Relaxed structures: Sc2IrCrO8

One point defect at a time was put into Sc2IrCrO8: O vacancy (next to 1 Cr and 2 Sc); O vacancy (next to 1 Ir and 2 Sc); Ir-on-Sc antisite. The perfect cell has 24 atoms. Its lattice was held, and the atoms relaxed.

Sc2IrCrO8 (Cmmm), spin-polarized, relaxed in PBEsol+U (our DFT code):
{"group": "Cmmm", "cell": {"a": 6.478, "b": 6.671, "c": 6.167}, "sites": [["Cr", "2b", 0, 0.5, 0], ["Ir", "2c", 0, 0.5, 0.5], ["O", "4g", 0.2105, 0, 0], ["O", "4h", 0.2117, 0, 0.5], ["O", "8n", 0, 0.3176, 0.2533], ["Sc", "4k", 0, 0, 0.2421]]}

A neutral O vacancy (next to 1 Cr and 2 Sc) in Sc2IrCrO8 (Cmmm), 24-atom cell, spin-polarized, relaxed in r2SCAN (our DFT code):
{"group": "Imm2", "cell": {"a": 6.658, "b": 12.34, "c": 6.464}, "sites": [["Cr", "2a", 0, 0, 0.5541], ["Cr", "2b", 0, 0.5, 0.4962], ["Ir", "4d", 0, 0.2494, 0.4956], ["O", "2a", 0, 0, 0.8159], ["O", "2b", 0, 0.5, 0.2106], ["O", "2b", 0, 0.5, 0.7814], ["O", "4d", 0, 0.2489, 0.7918], ["O", "4d", 0, 0.2551, 0.2041], ["O", "8e", 0.1753, 0.1126, 0.4874], ["O", "8e", 0.1863, 0.377, 0.5027], ["Sc", "4d", 0, 0.1371, 0.9982], ["Sc", "4d", 0, 0.3815, 0.9925]]}

A neutral O vacancy (next to 1 Cr and 2 Sc) in Sc2IrCrO8 (Cmmm), 24-atom cell, spin-polarized, relaxed in PBEsol (VASP) (doubtful):
{"group": "Imm2", "cell": {"a": 6.643, "b": 12.319, "c": 6.465}, "sites": [["Cr", "2a", 0, 0, 0.5536], ["Cr", "2b", 0, 0.5, 0.4963], ["Ir", "4d", 0, 0.2496, 0.4959], ["O", "2a", 0, 0, 0.8159], ["O", "2b", 0, 0.5, 0.213], ["O", "2b", 0, 0.5, 0.7807], ["O", "4d", 0, 0.2485, 0.7948], ["O", "4d", 0, 0.2549, 0.201], ["O", "8e", 0.1744, 0.1128, 0.4865], ["O", "8e", 0.1826, 0.3801, 0.5027], ["Sc", "4d", 0, 0.137, 0.9986], ["Sc", "4d", 0, 0.3805, 0.9929]]}

A neutral O vacancy (next to 1 Cr and 2 Sc) in Sc2IrCrO8 (Cmmm), 24-atom cell, spin-polarized, relaxed in PBEsol+U (our DFT code) (doubtful):
{"group": "Imm2", "cell": {"a": 6.671, "b": 12.333, "c": 6.478}, "sites": [["Cr", "2a", 0, 0, 0.5435], ["Cr", "2b", 0, 0.5, 0.5004], ["Ir", "4d", 0, 0.2505, 0.4935], ["O", "2a", 0, 0, 0.8236], ["O", "2b", 0, 0.5, 0.2101], ["O", "2b", 0, 0.5, 0.7892], ["O", "4d", 0, 0.2487, 0.2038], ["O", "4d", 0, 0.2544, 0.7882], ["O", "8e", 0.179, 0.1226, 0.4975], ["O", "8e", 0.1844, 0.3744, 0.4988], ["Sc", "4d", 0, 0.1368, 0.9795], ["Sc", "4d", 0, 0.3812, 0.0005]]}

A neutral O vacancy (next to 1 Ir and 2 Sc) in Sc2IrCrO8 (Cmmm), 24-atom cell, spin-polarized, relaxed in r2SCAN (our DFT code) (doubtful):
{"group": "Imm2", "cell": {"a": 6.658, "b": 12.34, "c": 6.464}, "sites": [["Cr", "4d", 0, 0.248, 0.4935], ["Ir", "2a", 0, 0, 0.5002], ["Ir", "2b", 0, 0.5, 0.5342], ["O", "2a", 0, 0, 0.2087], ["O", "2a", 0, 0, 0.791], ["O", "2b", 0, 0.5, 0.819], ["O", "4d", 0, 0.2468, 0.784], ["O", "4d", 0, 0.2473, 0.2126], ["O", "8e", 0.1796, 0.3759, 0.4947], ["O", "8e", 0.1875, 0.1254, 0.5021], ["Sc", "4d", 0, 0.1234, 0.9983], ["Sc", "4d", 0, 0.3596, 0.9875]]}

A neutral O vacancy (next to 1 Ir and 2 Sc) in Sc2IrCrO8 (Cmmm), 24-atom cell, spin-polarized, relaxed in PBEsol+U (our DFT code) (doubtful):
{"group": "Imm2", "cell": {"a": 6.671, "b": 12.333, "c": 6.478}, "sites": [["Cr", "4d", 0, 0.2486, 0.4948], ["Ir", "2a", 0, 0, 0.5017], ["Ir", "2b", 0, 0.5, 0.5344], ["O", "2a", 0, 0, 0.2124], ["O", "2a", 0, 0, 0.7888], ["O", "2b", 0, 0.5, 0.8169], ["O", "4d", 0, 0.2468, 0.792], ["O", "4d", 0, 0.2471, 0.2028], ["O", "8e", 0.181, 0.3806, 0.4927], ["O", "8e", 0.1859, 0.121, 0.5021], ["Sc", "4d", 0, 0.1256, 0.9999], ["Sc", "4d", 0, 0.359, 0.9899]]}

A neutral Ir-on-Sc antisite in Sc2IrCrO8 (Cmmm), 24-atom cell, spin-polarized, relaxed in r2SCAN (our DFT code):
24
Lattice="6.4642 0 0 0 -6.6583 0 -3.2321 3.3292 -6.1698" pbc="T T T"
O -1.393 0 -6.161
O 1.393 0 -6.161
O -1.892 -3.329 -6.078
Cr 0 -3.329 -6.139
O 1.892 -3.329 -6.078
O 0 -2.114 -4.677
O 0 2.114 -4.677
Ir 3.232 -3.329 -4.623
O 3.232 -1.315 -4.64
Sc 0 0 -4.65
O 3.232 1.315 -4.64
O 1.911 -3.329 -3.152
O 4.553 -3.329 -3.152
Ir 0 -3.329 -3.143
O -1.346 0 -3.068
O 1.346 0 -3.068
Ir 3.232 0 -3.073
O 3.232 -5.437 -1.525
O 0 -4.538 -1.54
Sc 3.232 -3.329 -1.488
O 0 -2.12 -1.54
O 3.232 -1.221 -1.525
Sc 0 0 -1.485
Cr 0 -3.329 -0.093

A neutral Ir-on-Sc antisite in Sc2IrCrO8 (Cmmm), 24-atom cell, spin-polarized, relaxed in PBEsol (VASP) (doubtful):
24
Lattice="6.4652 0 0 0 -6.6431 0 -3.2326 3.3216 -6.1597" pbc="T T T"
O -1.863 -3.322 -6.06
O 1.863 -3.322 -6.06
O -1.425 0 -6.13
O 1.425 0 -6.13
O 0 -2.109 -4.716
O 0 2.109 -4.716
Ir 3.233 -3.322 -4.616
O 3.233 -1.306 -4.634
Sc 0 0 -4.602
O 3.233 1.306 -4.634
Ir 0 -3.322 -3.166
O 1.926 -3.322 -3.134
O 4.539 -3.322 -3.134
Ir 3.233 0 -3.092
O -1.316 0 -3.045
O 1.316 0 -3.045
O 3.233 -5.436 -1.506
O 0 -4.514 -1.524
Sc 3.233 -3.322 -1.482
O 0 -2.129 -1.524
O 3.233 -1.207 -1.506
Sc 0 0 -1.473
Cr 0 -3.322 -0.138
Cr 3.233 0 -0.005

A neutral Ir-on-Sc antisite in Sc2IrCrO8 (Cmmm), 24-atom cell, spin-polarized, relaxed in PBEsol+U (our DFT code):
24
Lattice="6.4777 0 0 0 -6.6713 0 -3.2389 3.3357 -6.1665" pbc="T T T"
O -1.928 -3.336 -6.061
Cr 0 -3.336 -6.116
O 1.928 -3.336 -6.061
Sc 0 0 -4.682
Ir 3.239 -3.336 -4.605
O 0 -2.105 -4.619
O 3.239 -1.317 -4.604
O 3.239 1.317 -4.604
O 0 2.105 -4.619
O 1.902 -3.336 -3.172
O 4.576 -3.336 -3.172
Ir 0 -3.336 -3.117
O -1.36 0 -3.071
O 1.36 0 -3.071
Ir 3.239 0 -3.068
O 3.239 -5.454 -1.56
O 0 -4.567 -1.589
O 0 -2.104 -1.589
O 3.239 -1.217 -1.56
Sc 3.239 -3.336 -1.48
Sc 0 0 -1.489
Cr 0 -3.336 -0.061
O 1.898 -3.336 -0.013
O 4.58 -3.336 -0.013
